Computed properties of Na2PbO2 (C2/c)

This crystal was modelled from Ag2PbO2 (C2/c) by replacing Ag by Na.

How was it computed?
Quantum ESPRESSO relaxed the cell in PBE, with GBRV 1.5 ultrasoft PBE pseudopotentials, cutoffs of 50 Ry for the orbitals and 400 Ry for the density, and Gaussian smearing of 0.02 eV. That geometry also served for the hybrid HSE06@PBE (GPAW) and rSCAN (VASP). A copy was also relaxed with the machine-learned potential SevenNet-l3i5.

Computing times, on virtual CPUs of a shared server
Method | k-points | One run
PBE (Quantum ESPRESSO) | 5×5×5 | 4.1 min on 6 CPUs
rSCAN (VASP) | 5×5×5 | not given
HSE06@PBE (GPAW) | 3×3×3 | not given
SevenNet-l3i5 | n/a | under 1 s on 1 CPU
One run is the wall time to compute the 10-atom cell from scratch, at fixed geometry with those k-points, plus any analysis of its bands, orbitals and charges, which differs between methods.

The cell's proportions changed by 42% as it relaxed. A machine-learned potential finds that this structure, once disturbed, distorts and gains at least 72 meV per atom. Spin-orbit coupling is left out of the properties listed below, though the crystal holds Pb. In PBE, the conduction edge lies off the points of symmetry and was only roughly located, which at times puts the electron mass 10% or more off.

Where are the atoms?
The crystal is monoclinic (C2/c). Its primitive cell in POSCAR format:
Na2PbO2
1.0
7.3344 -0.017 -0.0295
-0.2892 7.3287 -0.0295
-3.3525 -3.4793 3.8232
O Na Pb
4 4 2
Direct
0.7274 0.8262 0.1192
0.2726 0.1738 0.8808
0.1738 0.2726 0.3808
0.8262 0.7274 0.6192
0.5 0.5 0.5
0 0.5 0.5
0.5 0.5 0
0.5 0 0
0.0827 0.9173 0.25
0.9173 0.0827 0.75

Pb has 4 O at 2.21 to 2.55 Å.

What does the calculation predict?
Band gap (eV): PBE gives 1.89, HSE06@PBE gives 2.76, rSCAN gives 2.17
Formation energy (eV/atom): PBE gives −1.172, SevenNet-l3i5 gives −1.190
Volume per atom (Å³): PBE gives 20.40, SevenNet-l3i5 gives 20.61
Harmonic-mean electron mass (m_e): PBE gives 0.796, rSCAN gives 0.769

In PBE the gap is indirect; the valence edge is mainly O p.

What is known of its stability?
At 0 K, SevenNet-l3i5 finds it unstable against strain.